Crystal record: InAl4Sb5 (I-4)

This crystal was modelled from InAl4N5 (I-4; itself made from AlN by substitution) by replacing N by Sb.

Structure relaxed by r2SCAN in the program VASP. Also run on that structure: the hybrid HSE06 (VASP).

Computing times, on virtual CPUs of a shared Intel Xeon server
Method | k-points | One run
r2SCAN (VASP) | 6×6×6 | not given
TPSS (VASP) | 6×6×6 | not given
TASK (GPAW) | 6×6×6 | 30 min on 8 CPUs
r2SCAN0 (VASP) | 3×3×3 | not given
HSE06 (VASP) | 3×3×3 | not given
One run is the wall time to compute the 10-atom cell from scratch, at fixed geometry with those k-points, plus any analysis of its bands, orbitals and charges, which differs between methods.

Spin-orbit coupling is left out of the properties listed below, though the crystal holds Sb. The thermal expansion is from quasi-harmonic theory to first order, for the perfect crystal. Against 74 measured crystals, r2SCAN's mean coefficient was typically 10% off, and one time in ten 30% or more. PBEsol's was no worse, at 9% and 21%. The phonons were computed in supercells, with k-meshes of their own. The learned potential's expansion is only a rough guide: typically 10% off PBEsol's, and at times a third or more.

Property | Method and value
Band gap (eV) | r2SCAN gives 1.46, HSE06 gives 1.71
Formation energy (eV/atom) | r2SCAN gives −0.254
Volume per atom (Å³) | r2SCAN gives 30.56
Mean linear thermal expansion coefficient at 300 K (10⁻⁶/K) | r2SCAN gives 4.71

In r2SCAN the valence edge is mainly Sb p. The machine-learned potential PET-OMAD-S disagrees on the mean linear thermal expansion coefficient at 300 K, giving 7.32 × 10⁻⁶/K. r2SCAN0 typically makes a semiconductor's gap 0.7 eV too wide. The hybrid r2SCAN0 in the program VASP disagrees on the band gap, giving 2.50 eV.

At 0 K, r2SCAN finds no imaginary vibration at the zone centre.

The crystal is tetragonal (I-4). Its primitive cell in POSCAR format:
InAl4Sb5
1.0
-4.942 4.942 3.1278
4.942 -4.942 3.1278
4.942 4.942 -3.1278
Sb Al In
5 4 1
Direct
0.6322 0.9444 0.1028
0.0556 0.1584 0.6878
0.4706 0.3678 0.3122
0.8416 0.5294 0.8972
0.25 0.75 0.5
0.1968 0.5993 0.7969
0.6002 0.8032 0.4026
0.4007 0.1976 0.5974
0.8024 0.3998 0.2031
0 0 0